Relaxed structures: TaWCo6

In TaWCo6, every Ta atom was replaced by Al, Ti, Nb or Mo. Each began in the structure of TaWCo6, and the atoms and the lattice relaxed within its symmetry.

NbWCo6 (P-6m2), spin-polarized, relaxed in PBE (GPAW):
{"group": "P-6m2", "cell": {"a": 5.139, "c": 4.13}, "sites": [["Co", "3j", 0.1744, 0.3488, 0], ["Co", "3k", 0.0097, 0.5048, 0.5], ["Nb", "1b", 0, 0, 0.5], ["W", "1e", "2/3", "1/3", 0]]}
